Relaxed structures: Ga8Te2Se3S3

In Ga8Te2Se3S3, every Ga atom was replaced by Al or In. Each began in the structure of Ga8Te2Se3S3, and the atoms and the lattice relaxed within its symmetry.

Al8Te2Se3S3 (P3m1), held on the lattice of Ga8Te2Se3S3, relaxed in PBE+D3(BJ):
{"group": "P3m1", "cell": {"a": 3.791, "c": 31.618}, "sites": [["Al", "1a", 0, 0, 0.2069], ["Al", "1a", 0, 0, 0.2877], ["Al", "1a", 0, 0, 0.699], ["Al", "1a", 0, 0, 0.7795], ["Al", "1b", "1/3", "2/3", 0.0543], ["Al", "1b", "1/3", "2/3", 0.4574], ["Al", "1b", "1/3", "2/3", 0.5381], ["Al", "1b", "1/3", "2/3", 0.9737], ["S", "1a", 0, 0, 0.0841], ["S", "1c", "2/3", "1/3", 0.1773], ["S", "1c", "2/3", "1/3", 0.6694], ["Se", "1a", 0, 0, 0.4215], ["Se", "1a", 0, 0, 0.5741], ["Se", "1c", "2/3", "1/3", 0.3236], ["Te", "1a", 0, 0, 0.929], ["Te", "1c", "2/3", "1/3", 0.8243]]}
